Relaxed structures: ZrNiInSe3

One point defect at a time was put into ZrNiInSe3: Ni vacancy; Zr vacancy; Ni-on-Zr antisite. The perfect cell has 36 atoms. Its lattice was held, and the atoms relaxed.

ZrNiInSe3 (Cmcm), relaxed in r2SCAN:
{"group": "Cmcm", "cell": {"a": 3.715, "b": 14.401, "c": 10.001}, "sites": [["In", "4c", 0, 0.2458, 0.25], ["Ni", "4c", 0, 0.471, 0.75], ["Se", "4c", 0, 0.0716, 0.75], ["Se", "8f", 0, 0.3694, 0.5617], ["Zr", "4a", 0, 0, 0]]}

ZrNiInSe3 (Cmcm), relaxed in PBEsol:
{"group": "Cmcm", "cell": {"a": 3.633, "b": 14.096, "c": 9.812}, "sites": [["In", "4c", 0, 0.2453, 0.25], ["Ni", "4c", 0, 0.4697, 0.75], ["Se", "4c", 0, 0.0752, 0.75], ["Se", "8f", 0, 0.3647, 0.5603], ["Zr", "4a", 0, 0, 0]]}

ZrNiInSe3 (Cmcm), relaxed in r2SCAN+rVV10:
{"group": "Cmcm", "cell": {"a": 3.694, "b": 14.117, "c": 9.938}, "sites": [["In", "4c", 0, 0.2467, 0.25], ["Ni", "4c", 0, 0.4699, 0.75], ["Se", "4c", 0, 0.0732, 0.75], ["Se", "8f", 0, 0.3661, 0.5609], ["Zr", "4a", 0, 0, 0]]}

A neutral Ni vacancy in ZrNiInSe3 (Cmcm), 36-atom cell, relaxed in r2SCAN:
{"group": "Amm2", "cell": {"a": 10.001, "b": 11.146, "c": 14.401}, "sites": [["In", "2a", 0, 0, 0.9249], ["In", "2b", 0.5, 0, 0.4097], ["In", "4d", 0, 0.1687, 0.4105], ["In", "4e", 0.5, 0.1627, 0.9231], ["Ni", "2a", 0, 0, 0.1949], ["Ni", "4d", 0, 0.1622, 0.6953], ["Ni", "4e", 0.5, 0.1648, 0.6385], ["Se", "2a", 0, 0, 0.5921], ["Se", "2b", 0.5, 0, 0.7386], ["Se", "4c", 0.1894, 0, 0.2949], ["Se", "4c", 0.309, 0, 0.0386], ["Se", "4d", 0, 0.1693, 0.0965], ["Se", "4e", 0.5, 0.1728, 0.2406], ["Se", "8f", 0.1873, 0.166, 0.7971], ["Se", "8f", 0.3138, 0.1654, 0.5357], ["Zr", "4c", 0.2476, 0, 0.6666], ["Zr", "8f", 0.2518, 0.1683, 0.1659]]}

A neutral Ni vacancy in ZrNiInSe3 (Cmcm), 36-atom cell, relaxed in PBEsol:
{"group": "Amm2", "cell": {"a": 9.812, "b": 10.899, "c": 14.096}, "sites": [["In", "2a", 0, 0, 0.9207], ["In", "2b", 0.5, 0, 0.4124], ["In", "4d", 0, 0.1672, 0.4106], ["In", "4e", 0.5, 0.1637, 0.9229], ["Ni", "2a", 0, 0, 0.1958], ["Ni", "4d", 0, 0.1649, 0.6968], ["Ni", "4e", 0.5, 0.1648, 0.6376], ["Se", "2a", 0, 0, 0.5902], ["Se", "2b", 0.5, 0, 0.7435], ["Se", "4c", 0.1907, 0, 0.299], ["Se", "4c", 0.3082, 0, 0.0339], ["Se", "4d", 0, 0.1687, 0.0917], ["Se", "4e", 0.5, 0.1706, 0.2429], ["Se", "8f", 0.1886, 0.1659, 0.8021], ["Se", "8f", 0.3131, 0.165, 0.531], ["Zr", "4c", 0.2488, 0, 0.6667], ["Zr", "8f", 0.25, 0.1692, 0.1661]]}

A neutral Ni vacancy in ZrNiInSe3 (Cmcm), 36-atom cell, relaxed in r2SCAN+rVV10:
{"group": "Amm2", "cell": {"a": 9.938, "b": 11.083, "c": 14.117}, "sites": [["In", "2a", 0, 0, 0.923], ["In", "2b", 0.5, 0, 0.4101], ["In", "4d", 0, 0.1677, 0.4117], ["In", "4e", 0.5, 0.1633, 0.9219], ["Ni", "2a", 0, 0, 0.196], ["Ni", "4d", 0, 0.1641, 0.6965], ["Ni", "4e", 0.5, 0.1646, 0.6376], ["Se", "2a", 0, 0, 0.5917], ["Se", "2b", 0.5, 0, 0.7414], ["Se", "4c", 0.1904, 0, 0.2979], ["Se", "4c", 0.3089, 0, 0.0351], ["Se", "4d", 0, 0.1686, 0.094], ["Se", "4e", 0.5, 0.1722, 0.2419], ["Se", "8f", 0.1882, 0.1661, 0.8006], ["Se", "8f", 0.3132, 0.1652, 0.5323], ["Zr", "4c", 0.2485, 0, 0.6666], ["Zr", "8f", 0.251, 0.1686, 0.166]]}

A neutral Zr vacancy in ZrNiInSe3 (Cmcm), 36-atom cell, relaxed in r2SCAN:
{"group": "C2/m", "cell": {"a": 14.401, "b": 11.146, "c": 10.001, "beta": 90.0}, "sites": [["In", "4i", 0.2435, 0, 0.2721], ["In", "8j", 0.2354, 0.1649, 0.8134], ["Ni", "4i", 0.0225, 0.5, 0.2498], ["Ni", "8j", 0.0279, 0.1678, 0.2519], ["Se", "4i", 0.068, 0, 0.7538], ["Se", "4i", 0.1246, 0.5, 0.0663], ["Se", "4i", 0.128, 0.5, 0.4311], ["Se", "8j", 0.0757, 0.3298, 0.7505], ["Se", "8j", 0.1289, 0.1673, 0.4367], ["Se", "8j", 0.1356, 0.1704, 0.0737], ["Zr", "2c", 0, 0, 0.5], ["Zr", "4g", 0, 0.3232, 0], ["Zr", "4h", 0, 0.3357, 0.5]]}

A neutral Zr vacancy in ZrNiInSe3 (Cmcm), 36-atom cell, relaxed in PBEsol:
{"group": "C2/m", "cell": {"a": 14.096, "b": 10.899, "c": 9.812, "beta": 90.0}, "sites": [["In", "4i", 0.2422, 0, 0.2562], ["In", "8j", 0.248, 0.1654, 0.7812], ["Ni", "4i", 0.0247, 0.5, 0.2506], ["Ni", "8j", 0.0285, 0.1692, 0.2557], ["Se", "4i", 0.0702, 0, 0.756], ["Se", "4i", 0.1289, 0.5, 0.0618], ["Se", "4i", 0.1347, 0.5, 0.4317], ["Se", "8j", 0.0794, 0.3318, 0.7498], ["Se", "8j", 0.1353, 0.1679, 0.4391], ["Se", "8j", 0.1363, 0.167, 0.072], ["Zr", "2c", 0, 0, 0.5], ["Zr", "4g", 0, 0.3228, 0], ["Zr", "4h", 0, 0.335, 0.5]]}

A neutral Zr vacancy in ZrNiInSe3 (Cmcm), 36-atom cell, relaxed in r2SCAN+rVV10:
{"group": "C2/m", "cell": {"a": 14.117, "b": 11.083, "c": 9.938, "beta": 90.0}, "sites": [["In", "4i", 0.2432, 0, 0.2639], ["In", "8j", 0.2402, 0.1651, 0.8006], ["Ni", "4i", 0.0241, 0.5, 0.2497], ["Ni", "8j", 0.0287, 0.1683, 0.2535], ["Se", "4i", 0.0693, 0, 0.7551], ["Se", "4i", 0.1278, 0.5, 0.0636], ["Se", "4i", 0.1321, 0.5, 0.4313], ["Se", "8j", 0.0775, 0.3308, 0.7501], ["Se", "8j", 0.1331, 0.1675, 0.4377], ["Se", "8j", 0.1369, 0.1683, 0.072], ["Zr", "2c", 0, 0, 0.5], ["Zr", "4g", 0, 0.3224, 0], ["Zr", "4h", 0, 0.3355, 0.5]]}

A neutral Ni-on-Zr antisite in ZrNiInSe3 (Cmcm), 36-atom cell, relaxed in r2SCAN:
{"group": "C2/m", "cell": {"a": 14.401, "b": 11.146, "c": 10.001, "beta": 90.0}, "sites": [["In", "4i", 0.2439, 0, 0.2603], ["In", "8j", 0.2427, 0.3307, 0.2362], ["Ni", "2a", 0, 0, 0], ["Ni", "4i", 0.0287, 0.5, 0.251], ["Ni", "8j", 0.0285, 0.1723, 0.2605], ["Se", "4i", 0.0628, 0, 0.7594], ["Se", "4i", 0.1282, 0.5, 0.0606], ["Se", "4i", 0.1318, 0.5, 0.4367], ["Se", "8j", 0.0732, 0.3351, 0.7504], ["Se", "8j", 0.1213, 0.1549, 0.0656], ["Se", "8j", 0.1321, 0.1667, 0.4439], ["Zr", "2c", 0, 0, 0.5], ["Zr", "4g", 0, 0.3259, 0], ["Zr", "4h", 0, 0.3347, 0.5]]}

A neutral Ni-on-Zr antisite in ZrNiInSe3 (Cmcm), 36-atom cell, relaxed in PBEsol:
{"group": "C2/m", "cell": {"a": 14.096, "b": 10.899, "c": 9.812, "beta": 90.0}, "sites": [["In", "4i", 0.2441, 0, 0.2614], ["In", "8j", 0.2428, 0.3313, 0.2364], ["Ni", "2a", 0, 0, 0], ["Ni", "4i", 0.0298, 0.5, 0.2506], ["Ni", "8j", 0.03, 0.173, 0.2615], ["Se", "4i", 0.0659, 0, 0.7614], ["Se", "4i", 0.1315, 0.5, 0.0578], ["Se", "4i", 0.1368, 0.5, 0.4375], ["Se", "8j", 0.0771, 0.335, 0.7504], ["Se", "8j", 0.1266, 0.1538, 0.0652], ["Se", "8j", 0.1369, 0.1669, 0.4459], ["Zr", "2c", 0, 0, 0.5], ["Zr", "4g", 0, 0.3244, 0], ["Zr", "4h", 0, 0.3352, 0.5]]}

A neutral Ni-on-Zr antisite in ZrNiInSe3 (Cmcm), 36-atom cell, relaxed in r2SCAN+rVV10:
{"group": "C2/m", "cell": {"a": 14.117, "b": 11.083, "c": 9.938, "beta": 90.0}, "sites": [["In", "4i", 0.2445, 0, 0.2596], ["In", "8j", 0.2453, 0.3316, 0.2346], ["Ni", "2a", 0, 0, 0], ["Ni", "4i", 0.0295, 0.5, 0.2506], ["Ni", "8j", 0.0293, 0.1723, 0.2609], ["Se", "4i", 0.0649, 0, 0.7605], ["Se", "4i", 0.1309, 0.5, 0.0592], ["Se", "4i", 0.1349, 0.5, 0.4369], ["Se", "8j", 0.0753, 0.3351, 0.7504], ["Se", "8j", 0.1254, 0.1555, 0.0655], ["Se", "8j", 0.1355, 0.1667, 0.4442], ["Zr", "2c", 0, 0, 0.5], ["Zr", "4g", 0, 0.3255, 0], ["Zr", "4h", 0, 0.3346, 0.5]]}
